Tetragonal In6GaBi from first principles

The starting structure is a calculated one from the Alexandria database (agm003774762).

r2SCAN: meta-GGA DFT (VASP), gave the structure
PBEsol: plane-wave DFT (VASP), relaxed for itself
MACE-MPA-0: machine-learned potential, relaxed for itself

Computing times, on virtual CPUs of a shared Intel Xeon server
Method | k-points | One run
r2SCAN (VASP) | 8×8×4 | not given
r2SCAN (GPAW) | 8×8×4 | 3.9 min on 8 CPUs
PBEsol (VASP) | 8×8×4 | not given
LAK (VASP) | 8×8×4 | not given
HSE06 (VASP) | 8×8×4 | not given
MACE-MPA-0 | n/a | under 1 s on 1 CPU
One run is the wall time to compute the 8-atom cell from scratch, at fixed geometry with those k-points, plus any analysis of its bands, orbitals and charges, which differs between methods. HSE06 (VASP) takes its exact exchange from every second k-point along each axis.

The density of states is a broadened average over interpolated bands, and can be 20% or more from the value at the Fermi level itself.

Property | r2SCAN | PBEsol | MACE-MPA-0
Formation energy (eV/atom) | 0.058 | 0.021 | 0.015
Volume per atom (Å³) | 26.29 | 25.49 | 27.08
Density of states at E_F (states/eV per atom) | 0.44 | 0.47 | n/a
Highest phonon at Γ (cm⁻¹) | n/a | 113 | 104

It has no band gap in r2SCAN, and the states at the Fermi level are mainly In p and In s. It has none in HSE06 either. Local-orbital BLYP in the program SIESTA disagrees on the volume per atom, giving 31.49 Å³.

At 0 K, PBEsol finds no imaginary vibration at the zone centre, though MACE-MPA-0 finds almost no stiffness against one strain. In r2SCAN it is unstable against its elements.

The crystal is tetragonal (P4/mmm). Its primitive cell in POSCAR format:
In6GaBi
1.0
0 0 4.8524
-4.8524 0 0
0 -8.9335 0
Ga In Bi
1 6 1
Direct
0.5 0.5 0
0 0 0
0 0 0.5
0 0.5 0.2343
0 0.5 0.7657
0.5 0 0.2343
0.5 0 0.7657
0.5 0.5 0.5